Tetragonal FeCo2Ni2 from first principles

FeCo2Ni2 was derived from FeNi4 (I4/m) by making a 2 + 2 superlattice of Ni and Co (001) planes.

VASP relaxed the cell in PBEsol, with PBE PAW potentials (Fe, Co, Ni), a 450 eV cutoff, Gaussian smearing of 0.1 eV. That geometry also served for r2SCAN (VASP). A copy was also relaxed with the machine-learned potential MACE-MPA-0.

Computing times, on virtual CPUs of a shared AMD EPYC server
Method | k-points | One run
PBEsol (VASP) | 6×6×5 | not given
r2SCAN (VASP) | 6×6×5 | not given
MACE-MPA-0 | n/a | under 1 s on 1 CPU
PBEsol+DMFT (w2dynamics) | 6×6×6 | 16 min on 16 CPUs
One run is the wall time to compute the 20-atom cell from scratch, at fixed geometry with those k-points, plus any analysis of its bands, orbitals and charges, which differs between methods. DMFT's k-points and times are for primitive cells, which can have fewer atoms, and one run covers its bands and all the iterations of its loop.

The density of states is a broadened average over interpolated bands, and can be 20% or more from the value at the Fermi level itself. The spins were started parallel, and another order may lie lower.

{"space_group": "P4/n (No. 85, origin choice 1)", "abc_angstrom": [5.497, 5.497, 6.97], "angles": [90, 90, 90], "sites": [["Fe", "2c", 0, 0.5, 0.1278], ["Fe", "2c", 0.5, 0, 0.3746], ["Co", "8g", 0.4009, 0.3024, 0.124], ["Ni", "8g", 0.0989, 0.1991, 0.3731]]}

Property | Method and value
Formation energy (eV/atom) | PBEsol gives −0.010, MACE-MPA-0 gives −0.017
Spin moment per atom (μB) | PBEsol gives 1.40, r2SCAN gives 1.55
Volume per atom (Å³) | PBEsol gives 10.53, MACE-MPA-0 gives 11.18
Bulk modulus (GPa) | MACE-MPA-0 gives 186
Density of states within 0.4 eV of E_F (states/eV per atom) | PBEsol gives 1.11, r2SCAN gives 0.83

It has no band gap in PBEsol, and the states at the Fermi level are mainly Co d and Ni d. Dynamical mean-field theory (PBEsol+DMFT in w2dynamics; U = 7.3 eV and J = 0.88 eV on Co d; U = 6.6 eV and J = 0.82 eV on Fe d; U = 8.5 eV and J = 0.93 eV on Ni d) describes the paramagnet at 600 K. Such results depend on U and J. The paramagnet is a bad metal, in which d electrons of Fe scatter too strongly to form quasiparticles, so it has no mass enhancement. It has unscreened d moments of up to 2.1 μB.

At 0 K, MACE-MPA-0 finds no imaginary vibration in a supercell of 80 atoms.